Relaxed structures: Hf3TiSe4Te4

In Hf3TiSe4Te4, one Hf atom in 9 (next to 3 Se and 3 Te) was replaced by Sc or Ta. All runs used one cell of 36 atoms, in which the atoms and the lattice relaxed.

Hf3TiSe4Te4 (P3m1), relaxed in r2SCAN+D3(BJ):
{"group": "P3m1", "cell": {"a": 3.806, "c": 25.877}, "sites": [["Hf", "1a", 0, 0, 0.5073], ["Hf", "1a", 0, 0, 0.7434], ["Hf", "1a", 0, 0, 0.9969], ["Se", "1b", "1/3", "2/3", 0.6841], ["Se", "1c", "2/3", "1/3", 0.3138], ["Se", "1c", "2/3", "1/3", 0.5648], ["Se", "1c", "2/3", "1/3", 0.8028], ["Te", "1b", "1/3", "2/3", 0.1948], ["Te", "1b", "1/3", "2/3", 0.4357], ["Te", "1b", "1/3", "2/3", 0.9266], ["Te", "1c", "2/3", "1/3", 0.0671], ["Ti", "1a", 0, 0, 0.2627]]}

Hf3TiSe4Te4 (P3m1), relaxed in rVV10:
{"group": "P3m1", "cell": {"a": 3.846, "c": 25.925}, "sites": [["Hf", "1a", 0, 0, 0.508], ["Hf", "1a", 0, 0, 0.7431], ["Hf", "1a", 0, 0, 0.9964], ["Se", "1b", "1/3", "2/3", 0.6828], ["Se", "1c", "2/3", "1/3", 0.3149], ["Se", "1c", "2/3", "1/3", 0.5665], ["Se", "1c", "2/3", "1/3", 0.8037], ["Te", "1b", "1/3", "2/3", 0.1938], ["Te", "1b", "1/3", "2/3", 0.4351], ["Te", "1b", "1/3", "2/3", 0.9248], ["Te", "1c", "2/3", "1/3", 0.0679], ["Ti", "1a", 0, 0, 0.263]]}

Hf3TiSe4Te4 (P3m1), relaxed in r2SCAN+D3(BJ)-ATM:
{"group": "P3m1", "cell": {"a": 3.813, "c": 26.054}, "sites": [["Hf", "1a", 0, 0, 0.5072], ["Hf", "1a", 0, 0, 0.7434], ["Hf", "1a", 0, 0, 0.9969], ["Se", "1b", "1/3", "2/3", 0.6846], ["Se", "1c", "2/3", "1/3", 0.3135], ["Se", "1c", "2/3", "1/3", 0.5642], ["Se", "1c", "2/3", "1/3", 0.8023], ["Te", "1b", "1/3", "2/3", 0.1954], ["Te", "1b", "1/3", "2/3", 0.4361], ["Te", "1b", "1/3", "2/3", 0.9271], ["Te", "1c", "2/3", "1/3", 0.0665], ["Ti", "1a", 0, 0, 0.2628]]}

Sc substituting for Hf (next to 3 Se and 3 Te) in Hf3TiSe4Te4 (P3m1), 1 in 9, relaxed in r2SCAN+D3(BJ):
{"group": "P31m", "cell": {"a": 6.583, "c": 25.913}, "sites": [["Hf", "1a", 0, 0, 0.7433], ["Hf", "1a", 0, 0, 0.9965], ["Hf", "2b", "1/3", "2/3", 0.5088], ["Hf", "2b", "1/3", "2/3", 0.7432], ["Hf", "2b", "1/3", "2/3", 0.9965], ["Sc", "1a", 0, 0, 0.5089], ["Se", "3c", 0, 0.3334, 0.3133], ["Se", "3c", 0, 0.3334, 0.8028], ["Se", "3c", 0, 0.3381, 0.5652], ["Se", "3c", 0, 0.6668, 0.6843], ["Te", "3c", 0, 0.3333, 0.0668], ["Te", "3c", 0, 0.6653, 0.4355], ["Te", "3c", 0, 0.6667, 0.9262], ["Te", "3c", 0, 0.6667, 0.1946], ["Ti", "1a", 0, 0, 0.2628], ["Ti", "2b", "1/3", "2/3", 0.2627]]}

Sc substituting for Hf (next to 3 Se and 3 Te) in Hf3TiSe4Te4 (P3m1), 1 in 9, relaxed in rVV10:
{"group": "P31m", "cell": {"a": 6.655, "c": 25.973}, "sites": [["Hf", "1a", 0, 0, 0.7432], ["Hf", "1a", 0, 0, 0.9961], ["Hf", "2b", "1/3", "2/3", 0.5094], ["Hf", "2b", "1/3", "2/3", 0.7431], ["Hf", "2b", "1/3", "2/3", 0.9961], ["Sc", "1a", 0, 0, 0.5094], ["Se", "3c", 0, 0.3334, 0.8038], ["Se", "3c", 0, 0.3335, 0.3143], ["Se", "3c", 0, 0.3371, 0.5667], ["Se", "3c", 0, 0.6668, 0.6831], ["Te", "3c", 0, 0.3333, 0.0676], ["Te", "3c", 0, 0.6658, 0.4349], ["Te", "3c", 0, 0.6667, 0.9246], ["Te", "3c", 0, 0.6667, 0.1935], ["Ti", "1a", 0, 0, 0.2629], ["Ti", "2b", "1/3", "2/3", 0.2629]]}

Sc substituting for Hf (next to 3 Se and 3 Te) in Hf3TiSe4Te4 (P3m1), 1 in 9, relaxed in r2SCAN+D3(BJ)-ATM:
{"group": "P31m", "cell": {"a": 6.594, "c": 26.083}, "sites": [["Hf", "1a", 0, 0, 0.7432], ["Hf", "1a", 0, 0, 0.9966], ["Hf", "2b", "1/3", "2/3", 0.5087], ["Hf", "2b", "1/3", "2/3", 0.7431], ["Hf", "2b", "1/3", "2/3", 0.9966], ["Sc", "1a", 0, 0, 0.5088], ["Se", "3c", 0, 0.3334, 0.313], ["Se", "3c", 0, 0.3334, 0.8023], ["Se", "3c", 0, 0.3382, 0.5647], ["Se", "3c", 0, 0.6668, 0.6847], ["Te", "3c", 0, 0.3333, 0.0663], ["Te", "3c", 0, 0.6651, 0.4359], ["Te", "3c", 0, 0.6667, 0.9267], ["Te", "3c", 0, 0.6667, 0.1951], ["Ti", "1a", 0, 0, 0.2628], ["Ti", "2b", "1/3", "2/3", 0.2628]]}

Ta substituting for Hf (next to 3 Se and 3 Te) in Hf3TiSe4Te4 (P3m1), 1 in 9, relaxed in r2SCAN+D3(BJ):
{"group": "P31m", "cell": {"a": 6.542, "c": 25.9}, "sites": [["Hf", "1a", 0, 0, 0.7425], ["Hf", "1a", 0, 0, 0.9968], ["Hf", "2b", "1/3", "2/3", 0.5079], ["Hf", "2b", "1/3", "2/3", 0.7425], ["Hf", "2b", "1/3", "2/3", 0.9968], ["Se", "3c", 0, 0.3244, 0.5649], ["Se", "3c", 0, 0.3333, 0.3153], ["Se", "3c", 0, 0.3333, 0.8023], ["Se", "3c", 0, 0.6666, 0.6828], ["Ta", "1a", 0, 0, 0.5056], ["Te", "3c", 0, 0.3333, 0.0674], ["Te", "3c", 0, 0.6666, 0.1954], ["Te", "3c", 0, 0.6667, 0.926], ["Te", "3c", 0, 0.6701, 0.436], ["Ti", "1a", 0, 0, 0.2635], ["Ti", "2b", "1/3", "2/3", 0.2635]]}

Ta substituting for Hf (next to 3 Se and 3 Te) in Hf3TiSe4Te4 (P3m1), 1 in 9, relaxed in rVV10:
{"group": "P31m", "cell": {"a": 6.614, "c": 25.988}, "sites": [["Hf", "1a", 0, 0, 0.7425], ["Hf", "1a", 0, 0, 0.9963], ["Hf", "2b", "1/3", "2/3", 0.5086], ["Hf", "2b", "1/3", "2/3", 0.7425], ["Hf", "2b", "1/3", "2/3", 0.9963], ["Se", "3c", 0, 0.3248, 0.5665], ["Se", "3c", 0, 0.3332, 0.3161], ["Se", "3c", 0, 0.3333, 0.8034], ["Se", "3c", 0, 0.6666, 0.6818], ["Ta", "1a", 0, 0, 0.5065], ["Te", "3c", 0, 0.3333, 0.068], ["Te", "3c", 0, 0.6666, 0.1942], ["Te", "3c", 0, 0.6667, 0.9243], ["Te", "3c", 0, 0.6699, 0.4355], ["Ti", "1a", 0, 0, 0.2635], ["Ti", "2b", "1/3", "2/3", 0.2635]]}

Ta substituting for Hf (next to 3 Se and 3 Te) in Hf3TiSe4Te4 (P3m1), 1 in 9, relaxed in r2SCAN+D3(BJ)-ATM:
{"group": "P31m", "cell": {"a": 6.554, "c": 26.077}, "sites": [["Hf", "1a", 0, 0, 0.7426], ["Hf", "1a", 0, 0, 0.9968], ["Hf", "2b", "1/3", "2/3", 0.5078], ["Hf", "2b", "1/3", "2/3", 0.7426], ["Hf", "2b", "1/3", "2/3", 0.9968], ["Se", "3c", 0, 0.3243, 0.5643], ["Se", "3c", 0, 0.3333, 0.3148], ["Se", "3c", 0, 0.3333, 0.802], ["Se", "3c", 0, 0.6666, 0.6834], ["Ta", "1a", 0, 0, 0.5055], ["Te", "3c", 0, "1/3", 0.0669], ["Te", "3c", 0, 0.6666, 0.1958], ["Te", "3c", 0, 0.6667, 0.9265], ["Te", "3c", 0, 0.6702, 0.4365], ["Ti", "1a", 0, 0, 0.2634], ["Ti", "2b", "1/3", "2/3", 0.2634]]}
